Relaxed structures: In3Al5Sb8

One point defect at a time was put into In3Al5Sb8: In vacancy (site 3 of 3); Al-on-Sb antisite (site 8 of 8). The perfect cell has 32 atoms. Its lattice was held, and the atoms relaxed.

In3Al5Sb8 (Pm), relaxed in PBEsol (VASP):
{"group": "Pm", "cell": {"a": 7.699, "b": 4.464, "c": 14.765, "beta": 100.14}, "sites": [["Al", "1a", 0.2486, 0, 0.7516], ["Al", "1a", 0.9978, 0, 0.9939], ["Al", "1b", 0.0013, 0.5, 0.5053], ["Al", "1b", 0.498, 0.5, 0.9943], ["Al", "1b", 0.7528, 0.5, 0.7529], ["In", "1a", 0.5024, 0, 0.5055], ["In", "1a", 0.751, 0, 0.2495], ["In", "1b", 0.2474, 0.5, 0.2473], ["Sb", "1a", 0.0584, 0, 0.1762], ["Sb", "1a", 0.3114, 0, 0.936], ["Sb", "1a", 0.5663, 0, 0.6986], ["Sb", "1a", 0.826, 0, 0.4433], ["Sb", "1b", 0.0637, 0.5, 0.6905], ["Sb", "1b", 0.302, 0.5, 0.44], ["Sb", "1b", 0.5598, 0.5, 0.1781], ["Sb", "1b", 0.813, 0.5, 0.9368]]}

A neutral In vacancy (site 3 of 3) in In3Al5Sb8 (Pm), 32-atom cell, relaxed in PBEsol (VASP):
31
Lattice="-7.6986 4.464 0.0088 -7.6986 -4.464 0.0088 5.1158 0 14.529" pbc="T T T"
Al -11.546 -2.212 0.056
Al -7.739 0 0.068
Al -11.546 2.212 0.056
Sb -0.011 0 2.586
Sb -3.647 -2.597 2.732
Sb -8.185 0 2.743
Sb -3.647 2.597 2.732
In -6.39 -2.133 3.507
In -2.679 0 3.527
In -6.39 2.133 3.507
Sb -10.133 0 6.094
Sb -6.506 -2.262 6.35
Sb -6.506 2.262 6.35
Sb -2.448 0 6.387
Al -9.023 -2.16 7.3
In -12.683 0 7.3
In -5.115 0 7.308
Al -9.023 2.16 7.3
Sb -1.294 -2.232 10.022
Sb -1.294 2.232 10.022
Sb -5.146 0 10.135
Sb 2.549 0 10.131
Al -3.848 -2.23 10.95
Al -7.729 0 10.936
Al -3.848 2.23 10.95
Al -0.037 0 10.98
Sb -3.872 -2.221 13.64
Sb -7.71 0 13.629
Sb -3.872 2.221 13.64
Sb -0.033 0 13.718
Al -10.288 0 14.467

A neutral Al-on-Sb antisite (site 8 of 8) in In3Al5Sb8 (Pm), 32-atom cell, relaxed in PBEsol (VASP):
32
Lattice="-7.6986 4.464 0.0088 -7.6986 -4.464 0.0088 5.1158 0 14.529" pbc="T T T"
Al -3.846 -2.232 2.419
Sb -7.73 -0.043 2.601
Sb -0.032 0.043 2.593
Sb -3.799 2.232 2.621
In -6.262 -2.232 3.634
In -6.431 2.232 3.55
In -2.646 -0.147 3.66
In -10.345 0.147 3.668
Sb -6.513 -2.232 6.415
Sb -6.509 2.232 6.372
Sb -10.186 0.005 6.469
Sb -2.487 -0.005 6.46
Al -1.302 2.232 7.338
Al -1.283 -2.232 7.36
In -5.144 0.008 7.373
In 2.555 -0.008 7.364
Sb -1.293 2.232 10.015
Sb -1.287 -2.232 10.05
Sb -5.145 0.004 10.177
Sb 2.554 -0.004 10.169
Al -7.734 -0.013 10.928
Al -0.035 0.013 10.919
Al -3.831 2.232 10.946
Al -3.846 -2.232 10.952
Sb -3.857 -2.232 13.627
Sb -7.723 -0.007 13.602
Sb -0.024 0.007 13.593
Sb -3.849 2.232 13.611
Al -6.432 2.232 14.426
Al -6.435 -2.232 14.469
Al -10.279 -0.002 14.471
Al -2.581 0.002 14.462
